Relaxed structures: Bi2Te2Se

In a sheet of Bi2Te2Se, a fraction x of the Se atoms was replaced by S. Every composition used one cell of 15 atoms with 3 of these sites, and the atoms and the in-plane lattice relaxed.

A sheet of Bi6Te6Se2S, relaxed in PBE (Quantum ESPRESSO):
15
Lattice="0 7.4782 0 -6.4763 -3.7391 0 0 0 20.2161" pbc="T T F"
Te -4.293 -2.478 6.499
Te -2.184 1.261 6.499
Te 0 4.957 6.499
Bi -2.129 -1.229 8.273
Bi -4.347 2.51 8.273
Bi 0 2.458 8.273
Se -4.318 0 10.108
S 0 0 10.108
Se -2.159 3.739 10.108
Bi -4.347 -2.51 11.943
Bi -2.129 1.229 11.943
Bi 0 5.02 11.943
Te -2.184 -1.261 13.717
Te -4.293 2.478 13.717
Te 0 2.522 13.717

A sheet of Bi6Te6SeS2, relaxed in PBE (Quantum ESPRESSO):
15
Lattice="0 7.4506 0 -6.4524 -3.7253 0 0 0 20.1606" pbc="T T F"
Te -4.302 -2.456 6.503
Te -6.428 1.228 6.503
Te -2.175 1.228 6.503
Bi -4.302 2.518 8.283
Bi -0.03 2.466 8.283
Bi -2.121 6.192 8.283
Se -4.302 0 10.08
S 0 0 10.08
S -2.151 3.725 10.08
Bi -2.121 1.259 11.877
Bi -4.302 4.933 11.877
Bi -0.03 4.984 11.877
Te -6.428 -1.228 13.658
Te -2.175 -1.228 13.658
Te -4.302 2.456 13.658
